Relaxed structures: PtAuZn

In PtAuZn, every Au atom was replaced by Li, Cu or Pd. Each began in the structure of PtAuZn, and the atoms and the lattice relaxed within its symmetry.

PtAuZn (I4mm), relaxed in PBEsol (our DFT code):
{"group": "I4mm", "cell": {"a": 2.863, "c": 11.003}, "sites": [["Au", "2a", 0, 0, 0.687], ["Pt", "2a", 0, 0, 0.001], ["Zn", "2a", 0, 0, 0.3522]]}

PtAuZn (I4mm), relaxed in LDA (GPAW):
{"group": "I4mm", "cell": {"a": 2.854, "c": 10.824}, "sites": [["Au", "2a", 0, 0, 0.6879], ["Pt", "2a", 0, 0, 0.9997], ["Zn", "2a", 0, 0, 0.3526]]}

PtAuZn (I4mm), relaxed in r2SCAN-L (VASP):
{"group": "I4mm", "cell": {"a": 2.915, "c": 11.125}, "sites": [["Au", "2a", 0, 0, 0.6871], ["Pt", "2a", 0, 0, 0.9996], ["Zn", "2a", 0, 0, 0.3535]]}

PtAuZn (I4mm), relaxed in SCAN (VASP):
{"group": "I4mm", "cell": {"a": 2.816, "c": 11.304}, "sites": [["Au", "2a", 0, 0, 0.6867], ["Pt", "2a", 0, 0, 0.0004], ["Zn", "2a", 0, 0, 0.3531]]}

PtAuZn (I4mm), relaxed in HISS (our DFT code):
{"group": "I4mm", "cell": {"a": 2.912, "c": 10.839}, "sites": [["Au", "2a", 0, 0, 0.6864], ["Pt", "2a", 0, 0, 0.9996], ["Zn", "2a", 0, 0, 0.3542]]}

PtAuZn (I4mm), relaxed in HSE06 (our DFT code):
{"group": "I4mm", "cell": {"a": 2.916, "c": 10.9}, "sites": [["Au", "2a", 0, 0, 0.6861], ["Pt", "2a", 0, 0, 0.0001], ["Zn", "2a", 0, 0, 0.354]]}

PtLiZn (I4mm), unstable to distortion according to a learned potential, relaxed in PBEsol (our DFT code):
{"group": "I4mm", "cell": {"a": 3.025, "c": 8.544}, "sites": [["Li", "2a", 0, 0, 0.6787], ["Pt", "2a", 0, 0, 0.0172], ["Zn", "2a", 0, 0, 0.3443]]}

PtLiZn (I4mm), unstable to distortion according to a learned potential, relaxed in LDA (GPAW):
{"group": "I4mm", "cell": {"a": 3.01, "c": 8.389}, "sites": [["Li", "2a", 0, 0, 0.6795], ["Pt", "2a", 0, 0, 0.0162], ["Zn", "2a", 0, 0, 0.3445]]}

PtLiZn (I4mm), unstable to distortion according to a learned potential, relaxed in r2SCAN-L (VASP):
{"group": "I4mm", "cell": {"a": 3.192, "c": 8.148}, "sites": [["Li", "2a", 0, 0, 0.6764], ["Pt", "2a", 0, 0, 0.0147], ["Zn", "2a", 0, 0, 0.3491]]}

PtLiZn (I4mm), unstable to distortion according to a learned potential, relaxed in SCAN (VASP):
{"group": "I4mm", "cell": {"a": 3.001, "c": 8.537}, "sites": [["Li", "2a", 0, 0, 0.6775], ["Pt", "2a", 0, 0, 0.0176], ["Zn", "2a", 0, 0, 0.3451]]}

PtLiZn (I4mm), unstable to distortion according to a learned potential, relaxed in HISS (our DFT code):
{"group": "I4mm", "cell": {"a": 3.016, "c": 8.774}, "sites": [["Li", "2a", 0, 0, 0.6757], ["Pt", "2a", 0, 0, 0.0176], ["Zn", "2a", 0, 0, 0.3469]]}

PtLiZn (I4mm), unstable to distortion according to a learned potential, relaxed in HSE06 (our DFT code):
{"group": "I4mm", "cell": {"a": 3.033, "c": 8.739}, "sites": [["Li", "2a", 0, 0, 0.6759], ["Pt", "2a", 0, 0, 0.018], ["Zn", "2a", 0, 0, 0.3463]]}

PtCuZn (I4mm), relaxed in PBEsol (our DFT code):
{"group": "I4mm", "cell": {"a": 2.895, "c": 9.373}, "sites": [["Cu", "2a", 0, 0, 0.6877], ["Pt", "2a", 0, 0, 0.0123], ["Zn", "2a", 0, 0, 0.3402]]}

PtCuZn (I4mm), relaxed in LDA (GPAW):
{"group": "I4mm", "cell": {"a": 2.876, "c": 9.206}, "sites": [["Cu", "2a", 0, 0, 0.6888], ["Pt", "2a", 0, 0, 0.0119], ["Zn", "2a", 0, 0, 0.3395]]}

PtCuZn (I4mm), relaxed in r2SCAN-L (VASP):
{"group": "I4mm", "cell": {"a": 2.945, "c": 9.436}, "sites": [["Cu", "2a", 0, 0, 0.6875], ["Pt", "2a", 0, 0, 0.012], ["Zn", "2a", 0, 0, 0.3406]]}

PtCuZn (I4mm), relaxed in SCAN (VASP):
{"group": "I4mm", "cell": {"a": 2.876, "c": 9.41}, "sites": [["Cu", "2a", 0, 0, 0.6859], ["Pt", "2a", 0, 0, 0.0126], ["Zn", "2a", 0, 0, 0.3418]]}

PtCuZn (I4mm), relaxed in HISS (our DFT code):
{"group": "I4mm", "cell": {"a": 2.926, "c": 9.389}, "sites": [["Cu", "2a", 0, 0, 0.6863], ["Pt", "2a", 0, 0, 0.011], ["Zn", "2a", 0, 0, 0.3429]]}

PtCuZn (I4mm), relaxed in HSE06 (our DFT code):
{"group": "I4mm", "cell": {"a": 2.932, "c": 9.439}, "sites": [["Cu", "2a", 0, 0, 0.6859], ["Pt", "2a", 0, 0, 0.0115], ["Zn", "2a", 0, 0, 0.3428]]}

PtPdZn (I4mm), relaxed in PBEsol (our DFT code):
{"group": "I4mm", "cell": {"a": 2.822, "c": 10.623}, "sites": [["Pd", "2a", 0, 0, 0.6895], ["Pt", "2a", 0, 0, 0.0044], ["Zn", "2a", 0, 0, 0.3463]]}

PtPdZn (I4mm), relaxed in LDA (GPAW):
{"group": "I4mm", "cell": {"a": 2.795, "c": 10.524}, "sites": [["Pd", "2a", 0, 0, 0.6899], ["Pt", "2a", 0, 0, 0.0042], ["Zn", "2a", 0, 0, 0.3461]]}

PtPdZn (I4mm), relaxed in r2SCAN-L (VASP):
{"group": "I4mm", "cell": {"a": 2.87, "c": 10.72}, "sites": [["Pd", "2a", 0, 0, 0.6904], ["Pt", "2a", 0, 0, 0.0034], ["Zn", "2a", 0, 0, 0.3464]]}

PtPdZn (I4mm), relaxed in SCAN (VASP):
{"group": "I4mm", "cell": {"a": 2.805, "c": 10.74}, "sites": [["Pd", "2a", 0, 0, 0.6889], ["Pt", "2a", 0, 0, 0.0037], ["Zn", "2a", 0, 0, 0.3476]]}

PtPdZn (I4mm), relaxed in HISS (our DFT code):
{"group": "I4mm", "cell": {"a": 2.844, "c": 10.625}, "sites": [["Pd", "2a", 0, 0, 0.6908], ["Pt", "2a", 0, 0, 0.0028], ["Zn", "2a", 0, 0, 0.3467]]}

PtPdZn (I4mm), relaxed in HSE06 (our DFT code):
{"group": "I4mm", "cell": {"a": 2.842, "c": 10.723}, "sites": [["Pd", "2a", 0, 0, 0.6901], ["Pt", "2a", 0, 0, 0.0036], ["Zn", "2a", 0, 0, 0.3465]]}

PtLiZn (I4mm), held on the lattice of PtAuZn, relaxed in r2SCAN (our DFT code):
{"group": "I4mm", "cell": {"a": 2.883, "c": 11.07}, "sites": [["Li", "2a", 0, 0, 0.6671], ["Pt", "2a", 0, 0, 0.0093], ["Zn", "2a", 0, 0, 0.3638]]}

PtLiZn (I4mm), held on the lattice of PtAuZn, relaxed in PBEsol (our DFT code):
{"group": "I4mm", "cell": {"a": 2.863, "c": 11.002}, "sites": [["Li", "2a", 0, 0, 0.669], ["Pt", "2a", 0, 0, 0.0096], ["Zn", "2a", 0, 0, 0.3616]]}

PtLiZn (I4mm), held on the lattice of PtAuZn, relaxed in LDA (GPAW):
{"group": "I4mm", "cell": {"a": 2.854, "c": 10.826}, "sites": [["Li", "2a", 0, 0, 0.6696], ["Pt", "2a", 0, 0, 0.0084], ["Zn", "2a", 0, 0, 0.3622]]}

PtLiZn (I4mm), held on the lattice of PtAuZn, relaxed in r2SCAN-L (VASP):
{"group": "I4mm", "cell": {"a": 2.915, "c": 11.127}, "sites": [["Li", "2a", 0, 0, 0.6665], ["Pt", "2a", 0, 0, 0.0103], ["Zn", "2a", 0, 0, 0.3634]]}

PtLiZn (I4mm), held on the lattice of PtAuZn, relaxed in SCAN (VASP):
{"group": "I4mm", "cell": {"a": 2.816, "c": 11.303}, "sites": [["Li", "2a", 0, 0, 0.6659], ["Pt", "2a", 0, 0, 0.0103], ["Zn", "2a", 0, 0, 0.364]]}

PtLiZn (I4mm), held on the lattice of PtAuZn, relaxed in HISS (our DFT code):
{"group": "I4mm", "cell": {"a": 2.884, "c": 11.048}, "sites": [["Li", "2a", 0, 0, 0.6647], ["Pt", "2a", 0, 0, 0.0098], ["Zn", "2a", 0, 0, 0.3656]]}

PtLiZn (I4mm), held on the lattice of PtAuZn, relaxed in HSE06 (our DFT code):
{"group": "I4mm", "cell": {"a": 2.892, "c": 11.087}, "sites": [["Li", "2a", 0, 0, 0.6647], ["Pt", "2a", 0, 0, 0.0103], ["Zn", "2a", 0, 0, 0.3652]]}
